Relaxed structures: BeO

A uniaxial stress strained BeO along [0001]. Positive strain is tensile. The atoms and the rest of the lattice relaxed, so that the only stress is the imposed one.

BeO (P63mc), -1.6% uniaxial strain along [0001], relaxed in PBEsol (VASP):
{"group": "P6_3mc", "cell": {"a": 2.703, "c": 4.308}, "sites": [["Be", "2b", "1/3", "2/3", 0.9987], ["O", "2b", "1/3", "2/3", 0.3788]]}

BeO (P63mc), -0.8% uniaxial strain along [0001], relaxed in PBEsol (VASP):
{"group": "P6_3mc", "cell": {"a": 2.7, "c": 4.343}, "sites": [["Be", "2b", "1/3", "2/3", 0.9993], ["O", "2b", "1/3", "2/3", 0.3782]]}

BeO (P63mc), +0.8% uniaxial strain along [0001], relaxed in PBEsol (VASP):
{"group": "P6_3mc", "cell": {"a": 2.693, "c": 4.413}, "sites": [["Be", "2b", "1/3", "2/3", 0.0003], ["O", "2b", "1/3", "2/3", 0.3772]]}

BeO (P63mc), +1.6% uniaxial strain along [0001], relaxed in PBEsol (VASP):
{"group": "P6_3mc", "cell": {"a": 2.69, "c": 4.448}, "sites": [["Be", "2b", "1/3", "2/3", 0.0007], ["O", "2b", "1/3", "2/3", 0.3768]]}

BeO (P63mc), +1.6% uniaxial strain along [0001], other dimensions held, relaxed in PBEsol (VASP):
{"group": "P6_3mc", "cell": {"a": 2.696, "c": 4.448}, "sites": [["Be", "2b", "1/3", "2/3", 0.0006], ["O", "2b", "1/3", "2/3", 0.3769]]}
